Ga4AlBP6 (Cm)

Ga4AlBP6 was modelled from Ga4AlBN6 (Cm; itself made from GaN by substitution) by replacing N by P.

The geometry is from PBEsol (VASP, 520 eV cutoff) under symmetry constraints. Values from the machine-learned potential MACE-MPA-0 follow a separate relaxation.

Computing times, on virtual CPUs of a shared server
Method | k-points | One run
PBEsol (VASP) | 7×7×3 | 4.2 min on 2 CPUs
MACE-MPA-0 | n/a | under 1 s on 1 CPU
One run is the wall time to compute the 12-atom cell from scratch, at fixed geometry with those k-points, plus any analysis of its bands, orbitals and charges, which differs between methods.

The formation energy's elemental references include orthorhombic P.

Property | PBEsol | MACE-MPA-0
Band gap (eV) | 0.52 | n/a
Formation energy (eV/atom) | −0.325 | −0.320
Volume per atom (Å³) | 18.57 | 19.31
Bulk modulus (GPa) | n/a | 82
Harmonic-mean electron mass (m_e) | 0.341 | n/a
Harmonic-mean hole mass (m_e) | 0.30 | n/a

In PBEsol the gap is direct; the valence edge is mainly P p.

At 0 K, MACE-MPA-0 finds no imaginary vibration in a supercell of 24 atoms.

The crystal is monoclinic, Cm (No. 8), with a = 13.956 Å, b = 3.720 Å, c = 8.918 Å, β = 105.7°. Its sites are B 2a (0.7828, 0, 0.561); P 2a (0.2008, 0, 0.501), 2a (0.5696, 0, 0.762), 2a (0.5086, 0, 0.158), 2a (0.8913, 0, 0.448), 2a (0.8409, 0, 0.790), 2a (0.2349, 0, 0.092); Al 2a (0.1136, 0, 0.230); Ga 2a (0.0593, 0, 0.606), 2a (0.3824, 0, 0.287), 2a (0.7246, 0, 0.935), 2a (0.4410, 0, 0.882). Al has 4 P at 2.35 to 2.40 Å; Ga has 4 P at 2.29 to 2.40 Å; B has 4 P at 1.99 to 2.17 Å.